Monoclinic GaAl4P4As from first principles

The starting structure is that of AlP (F-43m), with 1/5 of the P replaced by As and 1/5 of the Al replaced by Ga in one ordered arrangement.

PBE: plane-wave DFT (VASP), gave the structure
HSE06@PBE: hybrid DFT (GPAW), at the PBE geometry
MACE-MPA-0: machine-learned potential, relaxed for itself

Computing times, on virtual CPUs of a shared server
Method | k-points | One run
PBE (VASP) | 6×6×6 | not given
HSE06@PBE (GPAW) | 4×4×4 | 9.6 min on 2 CPUs
MACE-MPA-0 | n/a | under 1 s on 1 CPU
One run is the wall time to compute the 10-atom cell from scratch, at fixed geometry with those k-points, plus any analysis of its bands, orbitals and charges, which differs between methods.

The formation energy's elemental references include orthorhombic P.

data_GaAl4P4As
_symmetry_space_group_name_H-M 'Cm'
_symmetry_Int_Tables_number 8
_cell_length_a 13.016
_cell_length_b 3.928
_cell_length_c 9.613
_cell_angle_alpha 90
_cell_angle_beta 119.56
_cell_angle_gamma 90
loop_
_atom_site_label
_atom_site_fract_x
_atom_site_fract_y
_atom_site_fract_z
Al1 0.9989 0 0.0011
Al2 0.6061 0 0.401
Al3 0.1989 0 0.7985
Al4 0.4013 0 0.6083
P1 0.5978 0 0.1479
P2 0.2015 0 0.5515
P3 0.7981 0 0.9448
P4 0.0012 0 0.7542
Ga1 0.7951 0 0.1914
As1 0.4012 0 0.3514

Method | Band gap (eV) | Formation energy (eV/atom) | Volume per atom (Å³) | Bulk modulus (GPa)
PBE | 1.49 | −0.562 | 21.38 | 78
HSE06@PBE | 2.17 | n/a | n/a | n/a
MACE-MPA-0 | n/a | −0.567 | 21.23 | 92

In PBE the gap is indirect; the valence edge is mainly P p and As p; the conduction edge is mainly Al p and P s.

At 0 K, PBE finds no imaginary vibration at the zone centre.